Crystal record: Mg2SnGeAs4 (I-4)

This crystal was built from Mg2SnGeP4 (I-4) by replacing P by As.

Structure relaxed by r2SCAN in our DFT code. Also run on that structure: the hybrid HSE06 (VASP). Relaxed separately: PBEsol (our DFT code) and the machine-learned potential PET-MAD-S 1.6.

Computing times, on virtual CPUs of a shared AMD EPYC server
Method | k-points | One run
r2SCAN (our DFT code) | 6×6×6 | 76 s on 1 CPU
PBEsol (our DFT code) | 6×6×6 | 59 s on 1 CPU
mBJ (VASP) | 6×6×6 | not given
SCAN+rVV10 (VASP) | 6×6×6 | not given
HSE06 (VASP) | 3×3×3 | not given
PET-MAD-S 1.6 | n/a | under 1 s on 1 CPU
One run is the wall time to compute the 8-atom cell from scratch, at fixed geometry with those k-points, plus any analysis of its bands, orbitals and charges, which differs between methods.

data_Mg2SnGeAs4
_symmetry_space_group_name_H-M 'I-4'
_symmetry_Int_Tables_number 82
_cell_length_a 6.022
_cell_length_b 6.022
_cell_length_c 11.537
_cell_angle_alpha 90
_cell_angle_beta 90
_cell_angle_gamma 90
loop_
_atom_site_label
_atom_site_fract_x
_atom_site_fract_y
_atom_site_fract_z
Mg1 0 0 0
Mg2 0.5 0 0.25
As1 0.2373 0.2644 0.3694
Ge1 0 0.5 0.25
Sn1 0 0 0.5

Mg has 4 As at 2.60 to 2.63 Å; Sn has 4 As at 2.62 Å; Ge has 4 As at 2.44 Å.

At 0 K, r2SCAN finds no imaginary vibration at the zone centre.

Property | Method and value
Band gap (eV) | r2SCAN gives 1.10, HSE06 gives 1.39, PBEsol gives 0.59
Formation energy (eV/atom) | r2SCAN gives −0.388, PBEsol gives −0.248, PET-MAD-S 1.6 gives −0.370
Volume per atom (Å³) | r2SCAN gives 26.15, PBEsol gives 26.05, PET-MAD-S 1.6 gives 26.28
Bulk modulus (GPa) | PBEsol gives 54, PET-MAD-S 1.6 gives 54
Harmonic-mean electron mass (m_e) | r2SCAN gives 0.098, PBEsol gives 0.059
Harmonic-mean hole mass (m_e) | r2SCAN gives 0.21, PBEsol gives 0.13
Shear modulus (GPa) | PBEsol gives 23, PET-MAD-S 1.6 gives 25

In r2SCAN the gap is direct; the valence edge is mainly As p. The hybrid M05 in the program VASP has no result, as it failed a test of convergence.